Relaxed structures: Ti2MnIr2NiAl2

In Ti2MnIr2NiAl2, one Ni atom in 4 was replaced by Fe, Ag or Pt. All runs used one cell of 32 atoms, in which the atoms and the lattice relaxed.

Ti2MnIr2NiAl2 (P-4m2), relaxed in r2SCAN:
{"group": "P-4m2", "cell": {"a": 4.21, "c": 6.033}, "sites": [["Al", "2g", 0, 0.5, 0.7511], ["Ir", "1b", 0.5, 0.5, 0], ["Ir", "1d", 0, 0, 0.5], ["Mn", "1a", 0, 0, 0], ["Ni", "1c", 0.5, 0.5, 0.5], ["Ti", "2g", 0, 0.5, 0.2418]]}

Fe substituting for Ni in Ti2MnIr2NiAl2 (P-4m2), 1 in 4, relaxed in r2SCAN:
{"group": "I-4m2", "cell": {"a": 8.423, "c": 12.025}, "sites": [["Al", "8i", 0, 0.249, 0.6236], ["Al", "8i", 0, 0.2504, 0.1249], ["Fe", "2c", 0, 0.5, 0.25], ["Ir", "2a", 0, 0, 0], ["Ir", "2b", 0, 0, 0.5], ["Ir", "4f", 0, 0.5, 0.0005], ["Ir", "8h", 0.2493, 0.2507, 0.75], ["Mn", "8g", 0.2495, 0.2495, 0], ["Ni", "2d", 0, 0.5, 0.75], ["Ni", "4e", 0, 0, 0.2496], ["Ti", "8i", 0, 0.2497, 0.8798], ["Ti", "8i", 0, 0.251, 0.3778]]}

Fe substituting for Ni in Ti2MnIr2NiAl2 (P-4m2), 1 in 4, relaxed in PBEsol:
{"group": "I-4m2", "cell": {"a": 8.386, "c": 11.982}, "sites": [["Al", "8i", 0, 0.249, 0.6242], ["Al", "8i", 0, 0.2503, 0.1255], ["Fe", "2c", 0, 0.5, 0.25], ["Ir", "2a", 0, 0, 0], ["Ir", "2b", 0, 0, 0.5], ["Ir", "4f", 0, 0.5, 0.0007], ["Ir", "8h", 0.2492, 0.2508, 0.75], ["Mn", "8g", 0.2495, 0.2495, 0], ["Ni", "2d", 0, 0.5, 0.75], ["Ni", "4e", 0, 0, 0.2496], ["Ti", "8i", 0, 0.2502, 0.8797], ["Ti", "8i", 0, 0.2515, 0.3774]]}

Fe substituting for Ni in Ti2MnIr2NiAl2 (P-4m2), 1 in 4, relaxed in HSE06:
{"group": "I-4m2", "cell": {"a": 8.407, "c": 12.0}, "sites": [["Al", "8i", 0, 0.2487, 0.6224], ["Al", "8i", 0, 0.2505, 0.1238], ["Fe", "2c", 0, 0.5, 0.25], ["Ir", "2a", 0, 0, 0], ["Ir", "2b", 0, 0, 0.5], ["Ir", "4f", 0, 0.5, 0.5], ["Ir", "8h", 0.2494, 0.2506, 0.75], ["Mn", "8g", 0.2496, 0.2496, 0], ["Ni", "2d", 0, 0.5, 0.75], ["Ni", "4e", 0, 0, 0.2498], ["Ti", "8i", 0, 0.2487, 0.8806], ["Ti", "8i", 0, 0.2506, 0.3788]]}

Ag substituting for Ni in Ti2MnIr2NiAl2 (P-4m2), 1 in 4, relaxed in r2SCAN:
{"group": "I-4m2", "cell": {"a": 8.459, "c": 12.141}, "sites": [["Ag", "2c", 0, 0.5, 0.25], ["Al", "8i", 0, 0.245, 0.1216], ["Al", "8i", 0, 0.251, 0.6255], ["Ir", "2a", 0, 0, 0], ["Ir", "2b", 0, 0, 0.5], ["Ir", "4f", 0, 0.5, 0.5015], ["Ir", "8h", 0.249, 0.251, 0.75], ["Mn", "8g", 0.2494, 0.2494, 0.5], ["Ni", "2d", 0, 0.5, 0.75], ["Ni", "4e", 0, 0, 0.2492], ["Ti", "8i", 0, 0.2455, 0.382], ["Ti", "8i", 0, 0.2506, 0.8782]]}

Ag substituting for Ni in Ti2MnIr2NiAl2 (P-4m2), 1 in 4, relaxed in PBEsol:
{"group": "I-4m2", "cell": {"a": 8.421, "c": 12.096}, "sites": [["Ag", "2c", 0, 0.5, 0.25], ["Al", "8i", 0, 0.2449, 0.1223], ["Al", "8i", 0, 0.251, 0.6262], ["Ir", "2a", 0, 0, 0], ["Ir", "2b", 0, 0, 0.5], ["Ir", "4f", 0, 0.5, 0.5012], ["Ir", "8h", 0.2492, 0.2508, 0.75], ["Mn", "8g", 0.2494, 0.2494, 0.5], ["Ni", "2d", 0, 0.5, 0.75], ["Ni", "4e", 0, 0, 0.2492], ["Ti", "8i", 0, 0.2453, 0.382], ["Ti", "8i", 0, 0.2506, 0.8782]]}

Ag substituting for Ni in Ti2MnIr2NiAl2 (P-4m2), 1 in 4, relaxed in HSE06:
{"group": "I-4m2", "cell": {"a": 8.439, "c": 12.129}, "sites": [["Ag", "2c", 0, 0.5, 0.25], ["Al", "8i", 0, 0.2453, 0.1204], ["Al", "8i", 0, 0.2511, 0.6245], ["Ir", "2a", 0, 0, 0], ["Ir", "2b", 0, 0, 0.5], ["Ir", "4f", 0, 0.5, 0.5016], ["Ir", "8h", 0.2489, 0.2511, 0.75], ["Mn", "8g", 0.2495, 0.2495, 0.5], ["Ni", "2d", 0, 0.5, 0.75], ["Ni", "4e", 0, 0, 0.2491], ["Ti", "8i", 0, 0.2457, 0.3827], ["Ti", "8i", 0, 0.2507, 0.879]]}

Pt substituting for Ni in Ti2MnIr2NiAl2 (P-4m2), 1 in 4, relaxed in r2SCAN:
{"group": "I-4m2", "cell": {"a": 8.44, "c": 12.134}, "sites": [["Al", "8i", 0, 0.246, 0.1225], ["Al", "8i", 0, 0.2511, 0.625], ["Ir", "2a", 0, 0, 0], ["Ir", "2b", 0, 0, 0.5], ["Ir", "4f", 0, 0.5, 0.5001], ["Ir", "8h", 0.249, 0.251, 0.75], ["Mn", "8g", 0.2494, 0.2494, 0.5], ["Ni", "2d", 0, 0.5, 0.75], ["Ni", "4e", 0, 0, 0.2495], ["Pt", "2c", 0, 0.5, 0.25], ["Ti", "8i", 0, 0.2459, 0.3811], ["Ti", "8i", 0, 0.2508, 0.8788]]}

Pt substituting for Ni in Ti2MnIr2NiAl2 (P-4m2), 1 in 4, relaxed in PBEsol:
{"group": "I-4m2", "cell": {"a": 8.403, "c": 12.09}, "sites": [["Al", "8i", 0, 0.2457, 0.123], ["Al", "8i", 0, 0.2511, 0.6257], ["Ir", "2a", 0, 0, 0], ["Ir", "2b", 0, 0, 0.5], ["Ir", "4f", 0, 0.5, 0], ["Ir", "8h", 0.2493, 0.2507, 0.75], ["Mn", "8g", 0.2494, 0.2494, 0.5], ["Ni", "2d", 0, 0.5, 0.75], ["Ni", "4e", 0, 0, 0.2496], ["Pt", "2c", 0, 0.5, 0.25], ["Ti", "8i", 0, 0.2458, 0.3812], ["Ti", "8i", 0, 0.2509, 0.8787]]}

Pt substituting for Ni in Ti2MnIr2NiAl2 (P-4m2), 1 in 4, relaxed in HSE06:
{"group": "I-4m2", "cell": {"a": 8.39, "c": 12.197}, "sites": [["Al", "8i", 0, 0.2455, 0.1216], ["Al", "8i", 0, 0.252, 0.6231], ["Ir", "2a", 0, 0, 0], ["Ir", "2b", 0, 0, 0.5], ["Ir", "4f", 0, 0.5, 0.0024], ["Ir", "8h", 0.2486, 0.2514, 0.75], ["Mn", "8g", 0.2495, 0.2495, 0.5], ["Ni", "2d", 0, 0.5, 0.75], ["Ni", "4e", 0, 0, 0.249], ["Pt", "2c", 0, 0.5, 0.25], ["Ti", "8i", 0, 0.2454, 0.3815], ["Ti", "8i", 0, 0.2519, 0.8806]]}
